Computed properties of ScYOsMg (F-43m)

This crystal was derived from LuYOsAg (F-43m; itself made from Lu2OsCd by substitution) by replacing Ag by Mg, then replacing Lu by Sc.

How was it computed?
The geometry is from PBEsol (VASP, 500 eV cutoff) under symmetry constraints. Values from the machine-learned potential PET-MAD-S 1.6, r2SCAN (GPAW) and PBE (Quantum ESPRESSO) follow a separate relaxation.

Computing times, on virtual CPUs of a shared server
Method | k-points | One run
PBEsol (VASP) | 9×9×9 | not given
PBE (Quantum ESPRESSO) | 9×9×9 | 2 min on 2 CPUs
r2SCAN (GPAW) | 9×9×9 | not given
PET-MAD-S 1.6 | n/a | under 1 s on 1 CPU
One run is the wall time to compute the 4-atom cell from scratch, at fixed geometry with those k-points, plus any analysis of its bands, orbitals and charges, which differs between methods.

The density of states is a broadened average over interpolated bands, and can be 20% or more from the value at the Fermi level itself. The Fermi velocity is from interpolated bands, which at times puts it 10 to 20% too low.

What does the calculation predict?
Property | PBEsol | PET-MAD-S 1.6 | r2SCAN | PBE
Formation energy (eV/atom) | −0.165 | −0.243 | n/a | n/a
Volume per atom (Å³) | 19.67 | 20.38 | 20.33 | 20.43
Bulk modulus (GPa) | n/a | 88 | n/a | n/a
Density of states at E_F (states/eV per atom) | 0.68 | n/a | 0.65 | 0.70
Highest phonon at Γ (cm⁻¹) | n/a | 293 | n/a | n/a
Mean Fermi velocity (10⁵ m/s) | 4.0 | n/a | 4.1 | 3.9

It has no band gap in PBEsol.

What is known of its stability?
At 0 K, PBEsol in the program GPAW finds no imaginary vibration at the zone centre.

Where are the atoms?
The crystal is cubic (F-43m). Its primitive cell in POSCAR format:
ScYOsMg
1.0
-2.405 3.4012 2.405
0 0 4.81
2.405 3.4012 2.405
Y Mg Sc Os
1 1 1 1
Direct
0.75 0.75 0.75
0.5 0.5 0.5
0.25 0.25 0.25
0 0 0